ZrTiSi2 (P-6m2)

This crystal was derived from ZrTiC2 (P3m1; itself made from ZrN by substitution) by replacing C by Si.

Method
VASP relaxed the cell in PBE, with PBE PAW potentials (Si, Ti_sv, Zr_sv), a 520 eV cutoff, Gaussian smearing of 0.1 eV. A copy was also relaxed with the machine-learned potential PET-OMAD-S and LDA (Quantum ESPRESSO).

Computing times, on virtual CPUs of a shared server
Method | k-points | One run
PBE (VASP) | 10×10×6 | not given
LDA (Quantum ESPRESSO) | 10×10×6 | 1.7 min on 1 CPU
r2SCAN (GPAW) | 10×10×6 | not given
PET-OMAD-S | n/a | under 1 s on 1 CPU
One run is the wall time to compute the 4-atom cell from scratch, at fixed geometry with those k-points, plus any analysis of its bands, orbitals and charges, which differs between methods.

The density of states is a broadened average over interpolated bands, and can be 20% or more from the value at the Fermi level itself. The Fermi velocity is from interpolated bands, which at times puts it 10 to 20% too low.

Structure
{"space_group": "P-6m2 (No. 187)", "abc_angstrom": [3.934, 3.934, 5.364], "angles": [90, 90, 120], "sites": [["Si", "2g", 0, 0, 0.2301], ["Ti", "1c", 0.3333, 0.6667, 0], ["Zr", "1f", 0.6667, 0.3333, 0.5]]}

Properties
Formation energy (eV/atom): PBE gives −0.666, PET-OMAD-S gives −0.706
Volume per atom (Å³): PBE gives 17.97, PET-OMAD-S gives 17.48, LDA gives 17.06
Bulk modulus (GPa): PET-OMAD-S gives 123
Density of states at E_F (states/eV per atom): PBE gives 0.23, LDA gives 0.21
Mean Fermi velocity (10⁵ m/s): PBE gives 3.8, LDA gives 3.9

It has no band gap in PBE, and the states at the Fermi level are mainly Ti d and Zr d. With 14×14×8 k-points in place of 10×10×6, PBE gives a mean Fermi velocity of 3.4 × 10⁵ m/s.

Stability
At 0 K, PET-OMAD-S finds no imaginary vibration in a supercell of 32 atoms.